Relaxed structures: Na2NiCoAs2

Biaxial strain was applied to Na2NiCoAs2 in the (110) plane. Positive strain is tensile. The atoms and the rest of the lattice relaxed, so that the only stress is the imposed one.

Na2NiCoAs2 (P-4m2), -0.75% biaxial strain in the (110) plane, spin-polarized, relaxed in PBE (VASP):
{"group": "C222", "cell": {"a": 5.561, "b": 5.626, "c": 6.859}, "sites": [["As", "4k", 0.25, 0.25, 0.193], ["Co", "2a", 0, 0, 0], ["Na", "4k", 0.25, 0.25, 0.6526], ["Ni", "2b", 0, 0.5, 0]]}

Na2NiCoAs2 (P-4m2), -1.5% biaxial strain in the (110) plane, spin-polarized, relaxed in PBE (VASP):
{"group": "C222", "cell": {"a": 5.519, "b": 5.652, "c": 6.807}, "sites": [["As", "4k", 0.25, 0.25, 0.1943], ["Co", "2a", 0, 0, 0], ["Na", "4k", 0.25, 0.25, 0.6518], ["Ni", "2b", 0, 0.5, 0]]}

Na2NiCoAs2 (P-4m2), -2.25% biaxial strain in the (110) plane, spin-polarized, relaxed in PBE (VASP):
{"group": "C222", "cell": {"a": 5.477, "b": 5.683, "c": 6.755}, "sites": [["As", "4k", 0.25, 0.25, 0.1953], ["Co", "2a", 0, 0, 0], ["Na", "4k", 0.25, 0.25, 0.651], ["Ni", "2b", 0, 0.5, 0]]}

Na2NiCoAs2 (P-4m2), -2.25% biaxial strain in the (110) plane, other dimensions held, spin-polarized, relaxed in PBE (VASP):
{"group": "C222", "cell": {"a": 5.477, "b": 5.603, "c": 6.755}, "sites": [["As", "4k", 0.25, 0.25, 0.1973], ["Co", "2a", 0, 0, 0], ["Na", "4k", 0.25, 0.25, 0.6499], ["Ni", "2b", 0, 0.5, 0]]}
